Relaxed structures: Cs2PbCl6

In Cs2PbCl6, a fraction x of the Pb atoms was replaced by Sn. Every composition used one cell of 18 atoms with 2 of these sites, and the atoms and the lattice relaxed.

Cs2PbCl6 (I4/mmm), relaxed in PBEsol (GPAW):
{"group": "I4/mmm", "cell": {"a": 7.356, "c": 10.396}, "sites": [["Cl", "4e", 0, 0, 0.244], ["Cl", "8h", 0.2439, 0.2439, 0], ["Cs", "4d", 0, 0.5, 0.25], ["Pb", "2a", 0, 0, 0]]}

Cs2SnCl6 (I4/mmm), relaxed in PBEsol (GPAW):
{"group": "I4/mmm", "cell": {"a": 7.303, "c": 10.325}, "sites": [["Cl", "4e", 0, 0, 0.2371], ["Cl", "8h", 0.2371, 0.2371, 0], ["Cs", "4d", 0, 0.5, 0.25], ["Sn", "2a", 0, 0, 0]]}
